Crystal record: TaNbV2Se10 (Cm)

TaNbV2Se10 was built from TaVO5 (Pm; itself made from Ta2O5 by substitution) by replacing O by Se, then replacing 50% of the Ta by Nb in an ordered pattern.

Method
The geometry is from PBE+D3(BJ) (VASP, 500 eV cutoff) under symmetry constraints. Single-point runs followed with r2SCAN+rVV10 (VASP). Values from the machine-learned potential MACE-MPA-0+D3(BJ) follow a separate relaxation.

Computing times, on virtual CPUs of a shared server
Method | k-points | One run
PBE+D3(BJ) (VASP) | 4×4×4 | 4 min on 6 CPUs
r2SCAN+rVV10 (VASP) | 4×4×4 | 8.3 min on 6 CPUs
MACE-MPA-0+D3(BJ) | n/a | under 1 s on 1 CPU
One run is the wall time to compute the 14-atom cell from scratch, at fixed geometry with those k-points, plus any analysis of its bands, orbitals and charges, which differs between methods.

A machine-learned potential finds that this structure, once disturbed, distorts and gains at least 211 meV per atom. In r2SCAN+rVV10, the conduction edge lies off the points of symmetry and was only roughly located, which at times puts the electron mass 10% or more off. In r2SCAN+rVV10, the valence edge lies off the points of symmetry and was only roughly located, which at times puts the hole mass 10% or more off.

Properties
Property | Method and value
Band gap (eV) | PBE+D3(BJ) gives 0.29, r2SCAN+rVV10 gives 0.34
Formation energy (eV/atom) | PBE+D3(BJ) gives −0.319, MACE-MPA-0+D3(BJ) gives −0.363
Volume per atom (Å³) | PBE+D3(BJ) gives 27.27, MACE-MPA-0+D3(BJ) gives 26.83
Harmonic-mean electron mass (m_e) | r2SCAN+rVV10 gives 1.552
Harmonic-mean hole mass (m_e) | r2SCAN+rVV10 gives 1.38

Stability
At 0 K, MACE-MPA-0+D3(BJ) finds it unstable, with imaginary vibration at the zone centre (down to 28i cm⁻¹).

Structure
Monoclinic, Cm (No. 8), with a = 12.774 Å, b = 7.496 Å, c = 8.452 Å, β = 109.3°
Se 4b (0.0653, 0.249, 0.686), 4b (0.4607, 0.250, 0.281), 2a (0.8390, 0, 0.907), 2a (0.3401, 0, 0.910), 2a (0.6184, 0, 0.080), 2a (0.1192, 0, 0.082), 2a (0.7815, 0, 0.477), 2a (0.2840, 0, 0.479)
V 2a (0.6566, 0, 0.834), 2a (0.1572, 0, 0.836)
Nb 2a (0.8253, 0, 0.231)
Ta 2a (0.3267, 0, 0.230)